Relaxed structures: ScIn2N3

In ScIn2N3, one In atom in 10 was replaced by Cd or Hg. All runs used one cell of 30 atoms, in which the atoms and the lattice relaxed.

ScIn2N3 (Immm), relaxed in r2SCAN+SOC:
{"group": "Immm", "cell": {"a": 3.262, "b": 4.643, "c": 9.69}, "sites": [["In", "4i", 0, 0, 0.167], ["N", "2b", 0, 0.5, 0.5], ["N", "4j", 0, 0.5, 0.1617], ["Sc", "2c", 0, 0, 0.5]]}

Cd substituting for In in ScIn2N3 (Immm), 1 in 10, relaxed in r2SCAN:
30
Lattice="-4.8985 -2.3194 -4.8609 4.8985 2.3194 -4.8609 6.532 -4.6401 0" pbc="T T T"
In 6.533 -4.622 -8.101
N 3.265 -2.324 -8.148
In -1.631 -2.323 -6.485
In 1.616 -2.328 -6.494
In 4.899 -2.32 -6.472
In 8.182 -2.313 -6.494
N 1.681 -4.65 -6.386
N 4.905 -4.631 -6.429
N 1.633 0 -6.429
N 4.893 -0.01 -6.429
Sc 0 -4.64 -4.901
Sc 6.529 -4.618 -4.858
N -3.266 -2.32 -4.872
N 0.004 -2.331 -4.865
N 3.219 -2.313 -4.901
N 6.579 -2.327 -4.901
N 9.794 -2.309 -4.865
Sc 3.269 -0.022 -4.858
Sc 3.274 -4.625 -4.847
Sc 6.524 -0.016 -4.847
N 4.91 -4.712 -3.289
N 1.634 -4.636 -3.287
N 1.633 0 -3.288
N 4.888 0.071 -3.289
In -1.634 -2.338 -3.24
In 1.641 -2.322 -3.232
Cd 4.899 -2.32 -3.238
In 8.157 -2.318 -3.232
In 6.53 -4.637 -1.624
N 3.218 -2.31 -1.525

Cd substituting for In in ScIn2N3 (Immm), 1 in 10, relaxed in PBEsol:
30
Lattice="-4.8825 -2.3158 -4.8349 4.8825 2.3158 -4.8349 6.5103 -4.6321 0" pbc="T T T"
In 6.511 -4.613 -8.056
N 3.255 -2.319 -8.112
In -1.626 -2.319 -6.452
In 1.61 -2.324 -6.461
In 8.155 -2.308 -6.461
N 4.889 -4.624 -6.387
In 4.883 -2.316 -6.44
N 1.628 0 -6.387
N 4.877 -0.009 -6.387
N 1.673 -4.642 -6.349
Sc 0 -4.632 -4.88
N 3.211 -2.31 -4.872
N 6.555 -2.322 -4.872
Sc 3.265 -4.614 -4.818
Sc 6.507 -4.608 -4.831
N -3.255 -2.316 -4.846
N 0.005 -2.327 -4.839
N 9.761 -2.305 -4.839
Sc 3.259 -0.025 -4.831
Sc 6.5 -0.018 -4.818
N 4.893 -4.7 -3.28
N 1.627 -4.629 -3.277
N 1.628 0 -3.278
N 4.872 0.068 -3.28
In -1.628 -2.335 -3.221
In 1.635 -2.318 -3.213
Cd 4.883 -2.316 -3.22
In 8.131 -2.314 -3.213
In 6.509 -4.629 -1.617
N 3.21 -2.306 -1.514

Cd substituting for In in ScIn2N3 (Immm), 1 in 10, relaxed in r2SCAN+SOC:
30
Lattice="-4.8989 -2.3187 -4.8606 4.8989 2.3187 -4.8606 6.5324 -4.6385 0" pbc="T T T"
In 6.533 -4.62 -8.1
N 3.266 -2.322 -8.147
In -1.631 -2.322 -6.485
In 1.616 -2.327 -6.493
In 4.899 -2.319 -6.471
In 8.182 -2.312 -6.493
N 1.681 -4.648 -6.386
N 4.905 -4.629 -6.428
N 1.633 0 -6.429
N 4.894 -0.009 -6.428
Sc 0 -4.638 -4.9
Sc 6.529 -4.616 -4.857
N -3.266 -2.319 -4.871
N 0.004 -2.33 -4.865
N 3.218 -2.312 -4.901
N 6.58 -2.327 -4.901
N 9.795 -2.309 -4.865
Sc 3.27 -0.022 -4.857
Sc 3.273 -4.623 -4.847
Sc 6.525 -0.015 -4.847
N 4.91 -4.709 -3.289
N 1.634 -4.635 -3.286
N 1.633 0 -3.288
N 4.888 0.07 -3.289
In -1.633 -2.337 -3.239
In 1.641 -2.321 -3.232
Cd 4.899 -2.319 -3.239
In 8.157 -2.317 -3.232
In 6.531 -4.635 -1.624
N 3.218 -2.309 -1.525

Cd substituting for In in ScIn2N3 (Immm), 1 in 10, relaxed in HSE06:
30
Lattice="-4.8863 -2.308 -4.8514 4.8863 2.308 -4.8514 6.5169 -4.6198 0" pbc="T T T"
In 6.518 -4.601 -8.083
N 3.259 -2.312 -8.132
In -1.626 -2.312 -6.473
In 1.613 -2.318 -6.482
In 4.887 -2.31 -6.459
In 8.162 -2.303 -6.482
N 1.681 -4.63 -6.371
N 4.894 -4.61 -6.418
N 1.629 0 -6.415
N 4.88 -0.011 -6.418
Sc 0.001 -4.618 -4.888
N -3.257 -2.308 -4.861
N 0.004 -2.32 -4.855
N 3.21 -2.303 -4.894
N 6.565 -2.317 -4.894
N 9.77 -2.301 -4.855
Sc 3.264 -4.604 -4.84
Sc 6.515 -4.599 -4.849
Sc 3.26 -0.021 -4.849
Sc 6.511 -0.016 -4.84
N 4.898 -4.689 -3.283
N 1.63 -4.616 -3.28
N 1.629 0 -3.281
N 4.876 0.069 -3.283
In -1.63 -2.328 -3.232
In 1.638 -2.31 -3.225
Cd 4.887 -2.31 -3.231
In 8.137 -2.31 -3.225
In 6.515 -4.616 -1.622
N 3.208 -2.299 -1.52

Hg substituting for In in ScIn2N3 (Immm), 1 in 10, relaxed in r2SCAN:
30
Lattice="-4.9052 -2.3293 -4.8576 4.9052 2.3293 -4.8576 6.5418 -4.662 0" pbc="T T T"
In 6.544 -4.619 -8.093
N 3.265 -2.338 -8.142
In -1.639 -2.32 -6.478
In 1.608 -2.332 -6.496
In 4.906 -2.331 -6.475
In 8.204 -2.331 -6.496
N 1.7 -4.668 -6.377
N 4.914 -4.64 -6.418
N 1.635 0 -6.411
N 4.898 -0.023 -6.418
Sc 0.001 -4.661 -4.913
Sc 6.543 -4.645 -4.853
N 0.005 -2.351 -4.87
N -3.27 -2.33 -4.873
N 3.212 -2.324 -4.904
N 6.6 -2.338 -4.904
N 9.807 -2.312 -4.87
Sc 3.269 -0.018 -4.853
Sc 3.294 -4.65 -4.835
Sc 6.518 -0.013 -4.835
N 4.92 -4.787 -3.284
N 1.642 -4.654 -3.285
N 1.635 0 -3.282
N 4.892 0.124 -3.284
In -1.637 -2.373 -3.236
In 1.632 -2.335 -3.23
Hg 4.906 -2.331 -3.241
In 8.18 -2.328 -3.23
In 0.004 -0.01 -1.621
N 3.207 -2.324 -1.52

Hg substituting for In in ScIn2N3 (Immm), 1 in 10, relaxed in PBEsol:
30
Lattice="-4.8887 -2.3259 -4.8306 4.8887 2.3259 -4.8306 6.5195 -4.6544 0" pbc="T T T"
N 3.255 -2.334 -8.105
In 6.522 -4.61 -8.047
In 1.603 -2.328 -6.462
In 8.176 -2.327 -6.462
N 4.898 -4.633 -6.374
In -1.633 -2.316 -6.443
In 4.889 -2.327 -6.442
N 1.63 0 -6.368
N 4.881 -0.022 -6.374
N 1.692 -4.662 -6.34
Sc 0.001 -4.653 -4.892
N 3.206 -2.322 -4.872
N 6.573 -2.333 -4.872
Sc 3.285 -4.64 -4.805
Sc 6.521 -4.634 -4.824
N -3.259 -2.326 -4.848
N 0.007 -2.348 -4.843
N 9.772 -2.307 -4.843
Sc 3.258 -0.021 -4.824
Sc 6.494 -0.015 -4.805
N 4.903 -4.778 -3.274
N 1.635 -4.647 -3.275
N 1.63 0 -3.272
N 4.876 0.123 -3.274
In -1.632 -2.37 -3.216
In 1.625 -2.331 -3.21
Hg 4.889 -2.327 -3.219
In 8.154 -2.324 -3.21
In 0.004 -0.011 -1.613
N 3.198 -2.319 -1.509

Hg substituting for In in ScIn2N3 (Immm), 1 in 10, relaxed in r2SCAN+SOC:
30
Lattice="-4.904 -2.3293 -4.8554 4.904 2.3293 -4.8554 6.5402 -4.6617 0" pbc="T T T"
In 6.542 -4.618 -8.09
N 3.264 -2.337 -8.139
In -1.638 -2.32 -6.475
In 1.607 -2.331 -6.494
In 4.905 -2.331 -6.473
In 8.202 -2.331 -6.494
N 1.698 -4.667 -6.377
N 4.912 -4.64 -6.415
N 1.635 0 -6.408
N 4.898 -0.023 -6.415
Sc 0.001 -4.66 -4.912
N 0.005 -2.351 -4.868
N -3.269 -2.33 -4.871
N 3.214 -2.324 -4.899
N 6.596 -2.338 -4.899
N 9.805 -2.312 -4.868
Sc 3.295 -4.65 -4.832
Sc 6.542 -4.643 -4.85
Sc 3.268 -0.019 -4.85
Sc 6.515 -0.013 -4.832
N 4.919 -4.786 -3.283
N 1.642 -4.655 -3.283
N 1.635 0 -3.28
N 4.891 0.124 -3.283
In -1.636 -2.374 -3.234
In 1.631 -2.335 -3.229
Hg 4.905 -2.331 -3.24
In 8.179 -2.327 -3.229
In 0.004 -0.01 -1.62
N 3.208 -2.325 -1.522

Hg substituting for In in ScIn2N3 (Immm), 1 in 10, relaxed in HSE06:
30
Lattice="-4.8827 -2.3269 -4.8367 4.8827 2.3269 -4.8367 6.5119 -4.6571 0" pbc="T T T"
In 6.513 -4.615 -8.058
N 3.248 -2.33 -8.107
In -1.63 -2.315 -6.455
In 1.599 -2.328 -6.47
In 4.884 -2.329 -6.454
In 8.169 -2.33 -6.47
N 1.678 -4.649 -6.367
N 4.887 -4.632 -6.387
N 1.628 0 -6.378
N 4.881 -0.026 -6.387
Sc 0.001 -4.656 -4.889
N -3.255 -2.327 -4.864
N 3.211 -2.325 -4.866
N 6.556 -2.333 -4.866
Sc 3.289 -4.655 -4.812
Sc 6.515 -4.649 -4.826
N 0.01 -2.35 -4.849
N 9.758 -2.308 -4.849
Sc 3.252 -0.009 -4.826
Sc 6.478 -0.002 -4.812
N 4.893 -4.795 -3.269
N 1.636 -4.655 -3.27
N 1.628 0 -3.271
N 4.874 0.137 -3.269
In -1.629 -2.37 -3.221
In 1.622 -2.335 -3.215
Hg 4.884 -2.329 -3.229
In 8.146 -2.322 -3.215
In 0.002 -0.012 -1.618
N 3.207 -2.335 -1.531
